Relaxed structures: Ti2TaNbC4

In Ti2TaNbC4, every Ti atom was replaced by V, Mo or W. Each began in the structure of Ti2TaNbC4, and the atoms and the lattice relaxed within its symmetry.

Ti2TaNbC4 (Pmmm), relaxed in BEEF-vdW (VASP):
{"group": "Pmmm", "cell": {"a": 3.124, "b": 4.408, "c": 6.25}, "sites": [["C", "1b", 0.5, 0, 0], ["C", "1d", 0.5, 0, 0.5], ["C", "2r", 0, 0.5, 0.2482], ["Nb", "1h", 0.5, 0.5, 0.5], ["Ta", "1f", 0.5, 0.5, 0], ["Ti", "2q", 0, 0, 0.2512]]}

Ti2TaNbC4 (Pmmm), relaxed in r2SCAN+SOC (our DFT code):
{"group": "Pmmm", "cell": {"a": 3.118, "b": 4.398, "c": 6.238}, "sites": [["C", "1b", 0.5, 0, 0], ["C", "1d", 0.5, 0, 0.5], ["C", "2r", 0, 0.5, 0.2475], ["Nb", "1h", 0.5, 0.5, 0.5], ["Ta", "1f", 0.5, 0.5, 0], ["Ti", "2q", 0, 0, 0.251]]}

V2TaNbC4 (Pmmm), relaxed in PBEsol (our DFT code):
{"group": "Pmmm", "cell": {"a": 3.053, "b": 4.293, "c": 6.108}, "sites": [["C", "1b", 0.5, 0, 0], ["C", "1d", 0.5, 0, 0.5], ["C", "2r", 0, 0.5, 0.2487], ["Nb", "1h", 0.5, 0.5, 0.5], ["Ta", "1f", 0.5, 0.5, 0], ["V", "2q", 0, 0, 0.254]]}

V2TaNbC4 (Pmmm), relaxed in BEEF-vdW (VASP):
{"group": "Pmmm", "cell": {"a": 3.081, "b": 4.334, "c": 6.162}, "sites": [["C", "1b", 0.5, 0, 0], ["C", "1d", 0.5, 0, 0.5], ["C", "2r", 0, 0.5, 0.2488], ["Nb", "1h", 0.5, 0.5, 0.5], ["Ta", "1f", 0.5, 0.5, 0], ["V", "2q", 0, 0, 0.2551]]}

V2TaNbC4 (Pmmm), relaxed in r2SCAN+SOC (our DFT code):
{"group": "Pmmm", "cell": {"a": 3.072, "b": 4.322, "c": 6.144}, "sites": [["C", "1b", 0.5, 0, 0], ["C", "1d", 0.5, 0, 0.5], ["C", "2r", 0, 0.5, 0.2481], ["Nb", "1h", 0.5, 0.5, 0.5], ["Ta", "1f", 0.5, 0.5, 0], ["V", "2q", 0, 0, 0.2554]]}

V2TaNbC4 (Pmmm), relaxed in HSE06 (our DFT code):
{"group": "Pmmm", "cell": {"a": 3.048, "b": 4.304, "c": 6.104}, "sites": [["C", "1b", 0.5, 0, 0], ["C", "1d", 0.5, 0, 0.5], ["C", "2r", 0, 0.5, 0.2488], ["Nb", "1h", 0.5, 0.5, 0.5], ["Ta", "1f", 0.5, 0.5, 0], ["V", "2q", 0, 0, 0.2589]]}

Mo2TaNbC4 (Pmmm), relaxed in PBEsol (our DFT code):
{"group": "Pmmm", "cell": {"a": 3.107, "b": 4.387, "c": 6.204}, "sites": [["C", "1b", 0.5, 0, 0], ["C", "1d", 0.5, 0, 0.5], ["C", "2r", 0, 0.5, 0.2482], ["Mo", "2q", 0, 0, 0.2546], ["Nb", "1h", 0.5, 0.5, 0.5], ["Ta", "1f", 0.5, 0.5, 0]]}

Mo2TaNbC4 (Pmmm), relaxed in BEEF-vdW (VASP):
{"group": "Pmmm", "cell": {"a": 3.135, "b": 4.428, "c": 6.257}, "sites": [["C", "1b", 0.5, 0, 0], ["C", "1d", 0.5, 0, 0.5], ["C", "2r", 0, 0.5, 0.2482], ["Mo", "2q", 0, 0, 0.2556], ["Nb", "1h", 0.5, 0.5, 0.5], ["Ta", "1f", 0.5, 0.5, 0]]}

Mo2TaNbC4 (Pmmm), relaxed in r2SCAN+SOC (our DFT code):
{"group": "Pmmm", "cell": {"a": 3.126, "b": 4.419, "c": 6.238}, "sites": [["C", "1b", 0.5, 0, 0], ["C", "1d", 0.5, 0, 0.5], ["C", "2r", 0, 0.5, 0.2475], ["Mo", "2q", 0, 0, 0.2563], ["Nb", "1h", 0.5, 0.5, 0.5], ["Ta", "1f", 0.5, 0.5, 0]]}

Mo2TaNbC4 (Pmmm), relaxed in HSE06 (our DFT code):
{"group": "Pmmm", "cell": {"a": 3.106, "b": 4.383, "c": 6.209}, "sites": [["C", "1b", 0.5, 0, 0], ["C", "1d", 0.5, 0, 0.5], ["C", "2r", 0, 0.5, 0.2487], ["Mo", "2q", 0, 0, 0.2518], ["Nb", "1h", 0.5, 0.5, 0.5], ["Ta", "1f", 0.5, 0.5, 0]]}

W2TaNbC4 (Pmmm), relaxed in PBEsol (our DFT code):
{"group": "Pmmm", "cell": {"a": 3.114, "b": 4.382, "c": 6.209}, "sites": [["C", "1b", 0.5, 0, 0], ["C", "1d", 0.5, 0, 0.5], ["C", "2r", 0, 0.5, 0.2482], ["Nb", "1h", 0.5, 0.5, 0.5], ["Ta", "1f", 0.5, 0.5, 0], ["W", "2q", 0, 0, 0.2545]]}

W2TaNbC4 (Pmmm), relaxed in BEEF-vdW (VASP):
{"group": "Pmmm", "cell": {"a": 3.142, "b": 4.419, "c": 6.26}, "sites": [["C", "1b", 0.5, 0, 0], ["C", "1d", 0.5, 0, 0.5], ["C", "2r", 0, 0.5, 0.2481], ["Nb", "1h", 0.5, 0.5, 0.5], ["Ta", "1f", 0.5, 0.5, 0], ["W", "2q", 0, 0, 0.2556]]}

W2TaNbC4 (Pmmm), relaxed in r2SCAN+SOC (our DFT code):
{"group": "Pmmm", "cell": {"a": 3.129, "b": 4.406, "c": 6.241}, "sites": [["C", "1b", 0.5, 0, 0], ["C", "1d", 0.5, 0, 0.5], ["C", "2r", 0, 0.5, 0.2475], ["Nb", "1h", 0.5, 0.5, 0.5], ["Ta", "1f", 0.5, 0.5, 0], ["W", "2q", 0, 0, 0.2561]]}

W2TaNbC4 (Pmmm), relaxed in HSE06 (our DFT code):
{"group": "Pmmm", "cell": {"a": 3.116, "b": 4.367, "c": 6.234}, "sites": [["C", "1b", 0.5, 0, 0], ["C", "1d", 0.5, 0, 0.5], ["C", "2r", 0, 0.5, 0.2486], ["Nb", "1h", 0.5, 0.5, 0.5], ["Ta", "1f", 0.5, 0.5, 0], ["W", "2q", 0, 0, 0.2527]]}

W2TaNbC4 (Pmmm), held on the lattice of Ti2TaNbC4, relaxed in r2SCAN (our DFT code):
{"group": "Pmmm", "cell": {"a": 3.118, "b": 4.399, "c": 6.239}, "sites": [["C", "1b", 0.5, 0, 0], ["C", "1d", 0.5, 0, 0.5], ["C", "2r", 0, 0.5, 0.2476], ["Nb", "1h", 0.5, 0.5, 0.5], ["Ta", "1f", 0.5, 0.5, 0], ["W", "2q", 0, 0, 0.2557]]}

W2TaNbC4 (Pmmm), held on the lattice of Ti2TaNbC4, relaxed in PBEsol (our DFT code):
{"group": "Pmmm", "cell": {"a": 3.097, "b": 4.37, "c": 6.196}, "sites": [["C", "1b", 0.5, 0, 0], ["C", "1d", 0.5, 0, 0.5], ["C", "2r", 0, 0.5, 0.2483], ["Nb", "1h", 0.5, 0.5, 0.5], ["Ta", "1f", 0.5, 0.5, 0], ["W", "2q", 0, 0, 0.254]]}

W2TaNbC4 (Pmmm), held on the lattice of Ti2TaNbC4, relaxed in BEEF-vdW (VASP):
{"group": "Pmmm", "cell": {"a": 3.124, "b": 4.408, "c": 6.25}, "sites": [["C", "1b", 0.5, 0, 0], ["C", "1d", 0.5, 0, 0.5], ["C", "2r", 0, 0.5, 0.2482], ["Nb", "1h", 0.5, 0.5, 0.5], ["Ta", "1f", 0.5, 0.5, 0], ["W", "2q", 0, 0, 0.2548]]}

W2TaNbC4 (Pmmm), held on the lattice of Ti2TaNbC4, relaxed in r2SCAN+SOC (our DFT code):
{"group": "Pmmm", "cell": {"a": 3.118, "b": 4.398, "c": 6.238}, "sites": [["C", "1b", 0.5, 0, 0], ["C", "1d", 0.5, 0, 0.5], ["C", "2r", 0, 0.5, 0.2476], ["Nb", "1h", 0.5, 0.5, 0.5], ["Ta", "1f", 0.5, 0.5, 0], ["W", "2q", 0, 0, 0.2554]]}

W2TaNbC4 (Pmmm), held on the lattice of Ti2TaNbC4, relaxed in HSE06 (our DFT code):
{"group": "Pmmm", "cell": {"a": 3.105, "b": 4.367, "c": 6.213}, "sites": [["C", "1b", 0.5, 0, 0], ["C", "1d", 0.5, 0, 0.5], ["C", "2r", 0, 0.5, 0.2487], ["Nb", "1h", 0.5, 0.5, 0.5], ["Ta", "1f", 0.5, 0.5, 0], ["W", "2q", 0, 0, 0.2525]]}
